Crystal record: HfNb2CN2 (Imm2)

This crystal was built from HfNb2CN2 (Immm; itself made from NbN by substitution) by rearranging the Nb and Hf atoms into a pattern of space group Imm2.

Method
Structure relaxed by PBEsol in the program VASP. Relaxed separately: the machine-learned potential PET-OMat-S.

Computing times, on virtual CPUs of a shared server
Method | k-points | One run
PBEsol (VASP) | 12×12×12 | 6.3 min on 1 CPU
PET-OMat-S | n/a | under 1 s on 1 CPU
One run is the wall time to compute the 6-atom cell from scratch, at fixed geometry with those k-points, plus any analysis of its bands, orbitals and charges, which differs between methods.

The density of states is a broadened average over interpolated bands, and can be 20% or more from the value at the Fermi level itself. The formation energy's elemental references include diamond-cubic C.

Structure
The crystal is orthorhombic (Imm2). Its primitive cell in JSON:
{"lattice_angstrom": [[3.1357, 0.0, 0.0], [0.0, -4.4021, 0.0], [1.5678, -2.2011, -4.7866]], "species": ["C", "N", "N", "Nb", "Nb", "Hf"], "fractional": [[0.0019, 0.0019, 0.9961], [0.3291, 0.3291, 0.3417], [0.6674, 0.6674, 0.6652], [0.344, 0.844, 0.3119], [0.9931, 0.4931, 0.0137], [0.6644, 0.1644, 0.6712]]}

Properties
Method | Formation energy (eV/atom) | Volume per atom (Å³) | Bulk modulus (GPa) | Density of states at E_F (states/eV per atom)
PBEsol | −1.289 | 11.01 | n/a | 0.31
PET-OMat-S | −1.108 | 11.49 | 270 | n/a

It has no band gap in PBEsol, and the states at the Fermi level are mainly Nb d.

Stability
At 0 K, PET-OMat-S finds it unstable, with imaginary vibration in a supercell of 24 atoms (down to 88i cm⁻¹).